Relaxed structures: CuBr

In CuBr, every Br atom was replaced by Cl or I. Each began in the structure of CuBr, and the atoms and the lattice relaxed within its symmetry.

CuBr (F-43m), relaxed in LDA (ABINIT):
{"group": "F-43m", "cell": {"a": 5.5}, "sites": [["Br", "4c", 0.25, 0.25, 0.25], ["Cu", "4a", 0, 0, 0]]}

CuBr (F-43m), relaxed in PBE (CP2K):
{"group": "F-43m", "cell": {"a": 5.775}, "sites": [["Br", "4c", 0.25, 0.25, 0.25], ["Cu", "4a", 0, 0, 0]]}

CuCl (F-43m), relaxed in r2SCAN (VASP):
{"group": "F-43m", "cell": {"a": 5.358}, "sites": [["Cl", "4c", 0.25, 0.25, 0.25], ["Cu", "4a", 0, 0, 0]]}

CuCl (F-43m), relaxed in LDA (ABINIT):
{"group": "F-43m", "cell": {"a": 5.207}, "sites": [["Cl", "4c", 0.25, 0.25, 0.25], ["Cu", "4a", 0, 0, 0]]}

CuCl (F-43m), relaxed in PBE (CP2K):
{"group": "F-43m", "cell": {"a": 5.462}, "sites": [["Cl", "4c", 0.25, 0.25, 0.25], ["Cu", "4a", 0, 0, 0]]}

CuI (F-43m), relaxed in r2SCAN (VASP):
{"group": "F-43m", "cell": {"a": 6.02}, "sites": [["Cu", "4a", 0, 0, 0], ["I", "4c", 0.25, 0.25, 0.25]]}

CuI (F-43m), relaxed in LDA (ABINIT):
{"group": "F-43m", "cell": {"a": 5.868}, "sites": [["Cu", "4a", 0, 0, 0], ["I", "4c", 0.25, 0.25, 0.25]]}

CuI (F-43m), relaxed in PBE (CP2K):
{"group": "F-43m", "cell": {"a": 6.153}, "sites": [["Cu", "4a", 0, 0, 0], ["I", "4c", 0.25, 0.25, 0.25]]}

CuCl (F-43m), held on the lattice of CuBr, relaxed in r2SCAN (VASP):
{"group": "F-43m", "cell": {"a": 5.656}, "sites": [["Cl", "4c", 0.25, 0.25, 0.25], ["Cu", "4a", 0, 0, 0]]}

CuCl (F-43m), held on the lattice of CuBr, relaxed in PBEsol (Quantum ESPRESSO):
{"group": "F-43m", "cell": {"a": 5.58}, "sites": [["Cl", "4c", 0.25, 0.25, 0.25], ["Cu", "4a", 0, 0, 0]]}

CuCl (F-43m), held on the lattice of CuBr, relaxed in LDA (ABINIT):
{"group": "F-43m", "cell": {"a": 5.499}, "sites": [["Cl", "4c", 0.25, 0.25, 0.25], ["Cu", "4a", 0, 0, 0]]}

CuCl (F-43m), held on the lattice of CuBr, relaxed in PBE (CP2K):
{"group": "F-43m", "cell": {"a": 5.775}, "sites": [["Cl", "4c", 0.25, 0.25, 0.25], ["Cu", "4a", 0, 0, 0]]}
